PbAl2HfO6 (Imm2)

This crystal was built from SrAl2TiO6 (Imm2; itself made from LaAlO3 by substitution) by replacing Ti by Hf, then replacing Sr by Pb.

Structure relaxed by PBE in the program VASP. Also run on that structure: G0W0@PBE (VASP). Relaxed separately: the machine-learned potential MACE-MPA-0.

Computing times, on virtual CPUs of a shared server
Method | k-points | One run
PBE (VASP) | 6×6×6 | not given
mBJ (VASP) | 6×6×6 | not given
HSE06@PBE (GPAW) | 3×3×3 | 3 min on 2 CPUs
G0W0@PBE (VASP) | 3×3×3 | not given
MACE-MPA-0 | n/a | under 1 s on 1 CPU
One run is the wall time to compute the 10-atom cell from scratch, at fixed geometry with those k-points, plus any analysis of its bands, orbitals and charges, which differs between methods.

A machine-learned potential finds that this structure, once disturbed, distorts and gains at least 19 meV per atom. The G0W0@PBE gap is rough, as its k-mesh is coarse. Spin-orbit coupling is left out of the properties listed below, though the crystal holds Pb.

The crystal is orthorhombic (Imm2). Its primitive cell in JSON:
{"lattice_angstrom": [[2.7246, -2.6431, -3.7618], [-2.7246, -2.6431, 3.7618], [-2.7246, 2.6431, -3.7618]], "species": ["O", "O", "O", "O", "O", "O", "Al", "Al", "Hf", "Pb"], "fractional": [[0.5869, 0.5585, 0.5843], [0.5869, 0.0026, 0.0284], [0.9742, 0.5585, 0.9716], [0.9742, 0.0026, 0.4157], [0.0629, 0.5629, 0.5], [0.3534, 0.3534, 0.0], [0.2418, 0.4994, 0.7424], [0.757, 0.4994, 0.2576], [0.9606, 0.9606, 0.0], [0.502, 0.002, 0.5]]}

At 0 K, MACE-MPA-0 finds it unstable, with imaginary vibration at the zone centre (down to 170i cm⁻¹).

Band gap (eV): PBE gives 3.05, G0W0@PBE gives 4.79
Formation energy (eV/atom): PBE gives −2.607, MACE-MPA-0 gives −2.753
Volume per atom (Å³): PBE gives 10.84, MACE-MPA-0 gives 10.96
Harmonic-mean electron mass (m_e): PBE gives 1.138

In PBE the gap is indirect; the valence edge is mainly O p and Pb s; the conduction edge is mainly Hf d.